Relaxed structures: HfRhPtAl

In HfRhPtAl, one Al atom in 8 was replaced by Si or Ga. All runs used one cell of 32 atoms, in which the atoms and the lattice relaxed.

HfRhPtAl (I-4m2), relaxed in OFR2 (VASP):
{"group": "I-4m2", "cell": {"a": 4.095, "c": 7.392}, "sites": [["Al", "2b", 0, 0, 0.5], ["Hf", "2a", 0, 0, 0], ["Pt", "2d", 0, 0.5, 0.75], ["Rh", "2c", 0, 0.5, 0.25]]}

HfRhPtAl (I-4m2), relaxed in r2SCAN+D3(BJ)-ATM+SOC (our DFT code):
{"group": "I-4m2", "cell": {"a": 4.11, "c": 7.387}, "sites": [["Al", "2b", 0, 0, 0.5], ["Hf", "2a", 0, 0, 0], ["Pt", "2d", 0, 0.5, 0.75], ["Rh", "2c", 0, 0.5, 0.25]]}

Si substituting for Al in HfRhPtAl (I-4m2), 1 in 8, relaxed in r2SCAN (our DFT code):
{"group": "I-4m2", "cell": {"a": 8.228, "c": 14.848}, "sites": [["Al", "2b", 0, 0, 0.5], ["Al", "4f", 0, 0.5, 0], ["Al", "8h", 0.2493, 0.2507, 0.75], ["Hf", "2c", 0, 0.5, 0.25], ["Hf", "2d", 0, 0.5, 0.75], ["Hf", "4e", 0, 0, 0.2543], ["Hf", "8g", 0.245, 0.245, 0], ["Pt", "8i", 0, 0.2506, 0.1297], ["Pt", "8i", 0, 0.2518, 0.6225], ["Rh", "8i", 0, 0.2475, 0.8737], ["Rh", "8i", 0, 0.2515, 0.3782], ["Si", "2a", 0, 0, 0]]}

Si substituting for Al in HfRhPtAl (I-4m2), 1 in 8, relaxed in PBEsol (our DFT code):
{"group": "I-4m2", "cell": {"a": 8.173, "c": 14.843}, "sites": [["Al", "2b", 0, 0, 0.5], ["Al", "4f", 0, 0.5, 0.0003], ["Al", "8h", 0.2493, 0.2507, 0.75], ["Hf", "2c", 0, 0.5, 0.25], ["Hf", "2d", 0, 0.5, 0.75], ["Hf", "4e", 0, 0, 0.2542], ["Hf", "8g", 0.2451, 0.2451, 0], ["Pt", "8i", 0, 0.2505, 0.1293], ["Pt", "8i", 0, 0.2519, 0.6225], ["Rh", "8i", 0, 0.2473, 0.8735], ["Rh", "8i", 0, 0.2515, 0.3777], ["Si", "2a", 0, 0, 0]]}

Si substituting for Al in HfRhPtAl (I-4m2), 1 in 8, relaxed in OFR2 (VASP):
{"group": "I-4m2", "cell": {"a": 8.175, "c": 14.81}, "sites": [["Al", "2b", 0, 0, 0.5], ["Al", "4f", 0, 0.5, 0.0002], ["Al", "8h", 0.2492, 0.2508, 0.75], ["Hf", "2c", 0, 0.5, 0.25], ["Hf", "2d", 0, 0.5, 0.75], ["Hf", "4e", 0, 0, 0.2543], ["Hf", "8g", 0.2451, 0.2451, 0], ["Pt", "8i", 0, 0.2508, 0.1297], ["Pt", "8i", 0, 0.2519, 0.6226], ["Rh", "8i", 0, 0.2474, 0.8737], ["Rh", "8i", 0, 0.2514, 0.3781], ["Si", "2a", 0, 0, 0]]}

Si substituting for Al in HfRhPtAl (I-4m2), 1 in 8, relaxed in r2SCAN+D3(BJ)-ATM+SOC (our DFT code):
{"group": "I-4m2", "cell": {"a": 8.206, "c": 14.788}, "sites": [["Al", "2b", 0, 0, 0.5], ["Al", "4f", 0, 0.5, 0.0001], ["Al", "8h", 0.2493, 0.2507, 0.75], ["Hf", "2c", 0, 0.5, 0.25], ["Hf", "2d", 0, 0.5, 0.75], ["Hf", "4e", 0, 0, 0.2541], ["Hf", "8g", 0.2453, 0.2453, 0], ["Pt", "8i", 0, 0.2504, 0.1291], ["Pt", "8i", 0, 0.2518, 0.6225], ["Rh", "8i", 0, 0.2475, 0.8738], ["Rh", "8i", 0, 0.2514, 0.378], ["Si", "2a", 0, 0, 0]]}

Si substituting for Al in HfRhPtAl (I-4m2), 1 in 8, relaxed in HSE06 (our DFT code):
{"group": "I-4m2", "cell": {"a": 8.222, "c": 14.814}, "sites": [["Al", "2b", 0, 0, 0.5], ["Al", "4f", 0, 0.5, 0.0001], ["Al", "8h", 0.2494, 0.2506, 0.75], ["Hf", "2c", 0, 0.5, 0.25], ["Hf", "2d", 0, 0.5, 0.75], ["Hf", "4e", 0, 0, 0.2536], ["Hf", "8g", 0.2459, 0.2459, 0], ["Pt", "8i", 0, 0.2504, 0.1287], ["Pt", "8i", 0, 0.2516, 0.6229], ["Rh", "8i", 0, 0.2478, 0.8741], ["Rh", "8i", 0, 0.2514, 0.3778], ["Si", "2a", 0, 0, 0]]}

Ga substituting for Al in HfRhPtAl (I-4m2), 1 in 8, relaxed in r2SCAN (our DFT code):
{"group": "I-4m2", "cell": {"a": 8.234, "c": 14.857}, "sites": [["Al", "2b", 0, 0, 0.5], ["Al", "4f", 0, 0.5, 0.5001], ["Al", "8h", 0.2497, 0.2503, 0.75], ["Ga", "2a", 0, 0, 0], ["Hf", "2c", 0, 0.5, 0.25], ["Hf", "2d", 0, 0.5, 0.75], ["Hf", "4e", 0, 0, 0.2519], ["Hf", "8g", 0.2473, 0.2473, 0], ["Pt", "8i", 0, 0.2503, 0.6237], ["Pt", "8i", 0, 0.2512, 0.1275], ["Rh", "8i", 0, 0.2502, 0.3766], ["Rh", "8i", 0, 0.2504, 0.8735]]}

Ga substituting for Al in HfRhPtAl (I-4m2), 1 in 8, relaxed in PBEsol (our DFT code):
{"group": "I-4m2", "cell": {"a": 8.179, "c": 14.848}, "sites": [["Al", "2b", 0, 0, 0.5], ["Al", "4f", 0, 0.5, 0.5], ["Al", "8h", 0.2497, 0.2503, 0.75], ["Ga", "2a", 0, 0, 0], ["Hf", "2c", 0, 0.5, 0.25], ["Hf", "2d", 0, 0.5, 0.75], ["Hf", "4e", 0, 0, 0.2518], ["Hf", "8g", 0.2473, 0.2473, 0], ["Pt", "8i", 0, 0.2503, 0.6237], ["Pt", "8i", 0, 0.2511, 0.1273], ["Rh", "8i", 0, 0.2502, 0.3765], ["Rh", "8i", 0, 0.2502, 0.8736]]}

Ga substituting for Al in HfRhPtAl (I-4m2), 1 in 8, relaxed in OFR2 (VASP):
{"group": "I-4m2", "cell": {"a": 8.179, "c": 14.817}, "sites": [["Al", "2b", 0, 0, 0.5], ["Al", "4f", 0, 0.5, 0.5001], ["Al", "8h", 0.2497, 0.2503, 0.75], ["Ga", "2a", 0, 0, 0], ["Hf", "2c", 0, 0.5, 0.25], ["Hf", "2d", 0, 0.5, 0.75], ["Hf", "4e", 0, 0, 0.2518], ["Hf", "8g", 0.2473, 0.2473, 0], ["Pt", "8i", 0, 0.2503, 0.6237], ["Pt", "8i", 0, 0.2512, 0.1274], ["Rh", "8i", 0, 0.2502, 0.3765], ["Rh", "8i", 0, 0.2503, 0.8736]]}

Ga substituting for Al in HfRhPtAl (I-4m2), 1 in 8, relaxed in r2SCAN+D3(BJ)-ATM+SOC (our DFT code):
{"group": "I-4m2", "cell": {"a": 8.208, "c": 14.808}, "sites": [["Al", "2b", 0, 0, 0.5], ["Al", "4f", 0, 0.5, 0.5001], ["Al", "8h", 0.2497, 0.2503, 0.75], ["Ga", "2a", 0, 0, 0], ["Hf", "2c", 0, 0.5, 0.25], ["Hf", "2d", 0, 0.5, 0.75], ["Hf", "4e", 0, 0, 0.2518], ["Hf", "8g", 0.2474, 0.2474, 0], ["Pt", "8i", 0, 0.2503, 0.6238], ["Pt", "8i", 0, 0.2511, 0.1273], ["Rh", "8i", 0, 0.2501, 0.3765], ["Rh", "8i", 0, 0.2504, 0.8736]]}

Ga substituting for Al in HfRhPtAl (I-4m2), 1 in 8, relaxed in HSE06 (our DFT code):
{"group": "I-4m2", "cell": {"a": 8.232, "c": 14.811}, "sites": [["Al", "2b", 0, 0, 0.5], ["Al", "4f", 0, 0.5, 0.5001], ["Al", "8h", 0.2497, 0.2503, 0.75], ["Ga", "2a", 0, 0, 0], ["Hf", "2c", 0, 0.5, 0.25], ["Hf", "2d", 0, 0.5, 0.75], ["Hf", "4e", 0, 0, 0.2515], ["Hf", "8g", 0.2479, 0.2479, 0], ["Pt", "8i", 0, 0.2502, 0.6238], ["Pt", "8i", 0, 0.2511, 0.127], ["Rh", "8i", 0, 0.2501, 0.3763], ["Rh", "8i", 0, 0.2506, 0.8736]]}
